Relaxed structures: InAl4P3As2

Films of InAl4P3As2 with (11-20) faces were cut to different thicknesses. Each has the bulk's composition, and bare surfaces. Indices refer to the conventional cell of the ordered crystal (R3m). The in-plane lattice was held at the bulk's, and all atoms relaxed.

InAl4P3As2 (R3m), relaxed in PBE (VASP):
{"group": "R3m", "cell": {"a": 4.019, "c": 49.243}, "sites": [["Al", "3a", 0, 0, 0.1992], ["Al", "3a", 0, 0, 0.6], ["Al", "3a", 0, 0, 0.8024], ["Al", "3a", 0, 0, 0.9969], ["As", "3a", 0, 0, 0.3472], ["As", "3a", 0, 0, 0.5497], ["In", "3a", 0, 0, 0.4012], ["P", "3a", 0, 0, 0.1507], ["P", "3a", 0, 0, 0.7543], ["P", "3a", 0, 0, 0.9484]]}

The (11-20) surface of InAl4P3As2 (R3m), 4.0 Å film, relaxed in PBE (VASP):
20
Lattice="16.5776 0 0 -0.9746 6.8933 0 0 0 15.0097" pbc="T T F"
As 15.561 1.278 6.2
P 11.378 5.23 6.168
As 4.74 6.726 6.24
P 8.607 2.547 6.427
P 1.842 3.996 6.428
In 13.233 0.484 7.186
Al 9.358 4.633 7.195
Al 6.523 1.907 7.271
Al -0.238 3.346 7.28
Al 2.623 6.043 7.264
Al 3.11 2.596 7.746
Al 6.035 5.353 7.739
Al -0.725 6.793 7.73
Al 9.845 1.187 7.815
In 12.746 3.931 7.823
P 2.329 0.549 8.582
P 8.12 5.994 8.583
P 11.865 1.783 8.842
As 5.227 3.279 8.77
As 15.073 4.725 8.81

The (11-20) surface of InAl4P3As2 (R3m), 6.0 Å film, relaxed in PBE (VASP):
30
Lattice="16.5776 0 0 -0.9746 6.8933 0 0 0 17.0194" pbc="T T F"
As 15.794 1.062 6.23
P 11.481 5.07 6.16
As 4.913 6.526 6.258
P 8.748 2.409 6.405
P 1.996 3.855 6.41
In 13.242 0.519 6.719
Al 6.531 1.9 6.905
Al -0.225 3.343 6.907
Al 9.314 4.632 6.916
Al 2.613 6.054 6.951
Al -0.028 0.262 8.51
P 2.379 0.522 8.51
Al 9.516 1.51 8.51
P 11.896 1.773 8.51
Al 2.759 2.94 8.51
As 5.237 3.257 8.51
In 12.362 4.282 8.51
As 15.039 4.696 8.51
Al 5.739 5.709 8.51
P 8.144 5.986 8.51
Al 6.531 1.9 10.114
Al -0.225 3.343 10.112
Al 9.314 4.632 10.103
Al 2.613 6.054 10.068
In 13.242 0.519 10.301
P 8.748 2.409 10.614
P 1.996 3.855 10.609
As 15.794 1.062 10.79
As 4.913 6.526 10.761
P 11.481 5.07 10.86

The (11-20) surface of InAl4P3As2 (R3m), 8.0 Å film, relaxed in PBE (VASP):
40
Lattice="16.5776 0 0 -0.9746 6.8933 0 0 0 19.0292" pbc="T T F"
P 11.474 5.074 6.09
As 15.78 1.068 6.18
As 4.902 6.532 6.232
P 8.735 2.411 6.438
P 2.028 3.841 6.448
In 13.268 0.469 6.809
Al 6.551 1.849 7.028
Al -0.166 3.283 7.012
Al 9.369 4.604 7.008
Al 2.667 6.011 7.09
In 12.485 4.207 8.301
Al 0.013 0.177 8.358
Al 9.57 1.447 8.438
Al 5.815 5.636 8.363
P 11.93 1.739 8.549
Al 2.822 2.868 8.455
P 2.393 0.477 8.563
As 5.285 3.213 8.595
As 15.116 4.638 8.568
P 8.19 5.943 8.556
As 4.798 6.66 10.434
As 15.604 1.192 10.461
P 8.677 2.496 10.473
P 1.906 3.923 10.466
P 11.443 5.186 10.48
Al 9.083 4.894 10.591
Al 2.335 6.314 10.574
In 12.972 0.76 10.728
Al 6.302 2.189 10.666
Al -0.474 3.624 10.672
Al 3.154 2.565 11.939
Al 9.856 1.157 12.021
Al 6.064 5.296 12.001
Al -0.653 6.73 12.017
In 12.781 3.916 12.22
P 2.516 0.395 12.581
P 8.248 5.858 12.591
As 5.39 3.085 12.797
As 15.293 4.515 12.85
P 11.962 1.627 12.939
